Computed properties of SrCaAgMg (Cm)

SrCaAgMg was derived from Sr2AgAl (P21/m) by replacing Al by Mg, then making a 1 + 1 superlattice of Sr and Ca (010) planes (on the ordered crystal's own axes), then rearranging the Ca and Sr atoms into a pattern of space group Cm.

PBEsol: plane-wave DFT, gave the structure
HSE06: hybrid DFT, at the PBEsol geometry
r2SCAN: meta-GGA DFT, relaxed for itself

Computing times, on virtual CPUs of a shared AMD EPYC server
Method | k-points | One run
PBEsol | 5×5×4 | 2.7 min on 1 CPU
r2SCAN | 5×5×4 | 92 s on 2 CPUs
HSE06 | 5×5×4 | 1.7 min on 12 CPUs
One run is the wall time to compute the 16-atom cell from scratch, at fixed geometry with those k-points, plus any analysis of its bands, orbitals and charges, which differs between methods.

HSE06 tends to make a metal's bands too wide and its moments too large, so a GGA is often nearer to measurement. The density of states is a broadened average over interpolated bands, and can be 20% or more from the value at the Fermi level itself.

Monoclinic, Cm (No. 8), with a = 13.072 Å, b = 9.327 Å, c = 8.627 Å, β = 110.3°
Mg 2a (0.4428, 0, 0.849), 2a (0.9332, 0, 0.753), 4b (0.3055, 0.221, 0.209)
Ca 2a (0.2205, 0, 0.460), 2a (0.2118, 0, 0.896), 4b (0.0188, 0.213, 0.085)
Sr 2a (0.7175, 0, 0.403), 4b (0.0188, 0.272, 0.567), 2a (0.7349, 0, 0.933)
Ag 2a (0.9357, 0, 0.303), 2a (0.4475, 0, 0.209), 4b (0.3101, 0.246, 0.725)

Property | PBEsol | HSE06 | r2SCAN
Formation energy (eV/atom) | −0.146 | n/a | −0.135
Volume per atom (Å³) | 30.83 | n/a | 32.30
Bulk modulus (GPa) | n/a | n/a | 25
Density of states within 0.4 eV of E_F (states/eV per atom) | 0.76 | 0.62 | 0.72
Shear modulus (GPa) | n/a | n/a | 8

It has no band gap in PBEsol. It has none in HSE06 either. The machine-learned potential PET-MAD-S 1.6 has no result, as it relaxes the crystal to another structure.

At 0 K, PBEsol finds a vibration that is very soft or unstable, though r2SCAN finds no imaginary vibration at the zone centre. In PBEsol another ordering, of space group P21/m, lies 24 meV/atom lower.